Relaxed structures: CaHfO3

Hydrostatic pressure was applied to CaHfO3. The atoms and the lattice relaxed at each pressure.

CaHfO3 (Pm-3m), at 3 GPa, relaxed in PBEsol (VASP):
{"group": "Pm-3m", "cell": {"a": 4.04}, "sites": [["Ca", "1a", 0, 0, 0], ["Hf", "1b", 0.5, 0.5, 0.5], ["O", "3c", 0, 0.5, 0.5]]}

CaHfO3 (Pm-3m), at 6 GPa, relaxed in PBEsol (VASP):
{"group": "Pm-3m", "cell": {"a": 4.02}, "sites": [["Ca", "1a", 0, 0, 0], ["Hf", "1b", 0.5, 0.5, 0.5], ["O", "3c", 0, 0.5, 0.5]]}

CaHfO3 (Pm-3m), at 9 GPa, relaxed in PBEsol (VASP):
{"group": "Pm-3m", "cell": {"a": 4.001}, "sites": [["Ca", "1a", 0, 0, 0], ["Hf", "1b", 0.5, 0.5, 0.5], ["O", "3c", 0, 0.5, 0.5]]}

CaHfO3 (Pm-3m), at 12 GPa, relaxed in PBEsol (VASP):
{"group": "Pm-3m", "cell": {"a": 3.983}, "sites": [["Ca", "1a", 0, 0, 0], ["Hf", "1b", 0.5, 0.5, 0.5], ["O", "3c", 0, 0.5, 0.5]]}
